Relaxed structures: Rb2Sc2Bi2S

In Rb2Sc2Bi2S, every Bi atom was replaced by P, As or Sb. Each began in the structure of Rb2Sc2Bi2S, and the atoms and the lattice relaxed within its symmetry.

Rb2Sc2P2S (I4/mmm), unstable to distortion according to a learned potential, relaxed in PBEsol (GPAW):
{"group": "I4/mmm", "cell": {"a": 4.741, "c": 16.861}, "sites": [["P", "4e", 0, 0, 0.4042], ["Rb", "4e", 0, 0, 0.1862], ["S", "2a", 0, 0, 0], ["Sc", "4c", 0, 0.5, 0]]}

Rb2Sc2As2S (I4/mmm), unstable to distortion according to a learned potential, relaxed in PBEsol (GPAW):
{"group": "I4/mmm", "cell": {"a": 4.782, "c": 17.284}, "sites": [["As", "4e", 0, 0, 0.4012], ["Rb", "4e", 0, 0, 0.184], ["S", "2a", 0, 0, 0], ["Sc", "4c", 0, 0.5, 0]]}

Rb2Sc2Sb2S (I4/mmm), relaxed in PBEsol (GPAW):
{"group": "I4/mmm", "cell": {"a": 4.886, "c": 18.174}, "sites": [["Rb", "4e", 0, 0, 0.1804], ["S", "2a", 0, 0, 0], ["Sb", "4e", 0, 0, 0.3964], ["Sc", "4c", 0, 0.5, 0]]}

Rb2Sc2Sb2S (I4/mmm), held on the lattice of Rb2Sc2Bi2S, relaxed in r2SCAN (VASP):
{"group": "I4/mmm", "cell": {"a": 4.989, "c": 18.787}, "sites": [["Rb", "4e", 0, 0, 0.1784], ["S", "2a", 0, 0, 0], ["Sb", "4e", 0, 0, 0.3982], ["Sc", "4c", 0, 0.5, 0]]}

Rb2Sc2Sb2S (I4/mmm), held on the lattice of Rb2Sc2Bi2S, relaxed in PBEsol (GPAW):
{"group": "I4/mmm", "cell": {"a": 4.924, "c": 18.55}, "sites": [["Rb", "4e", 0, 0, 0.1778], ["S", "2a", 0, 0, 0], ["Sb", "4e", 0, 0, 0.3985], ["Sc", "4c", 0, 0.5, 0]]}
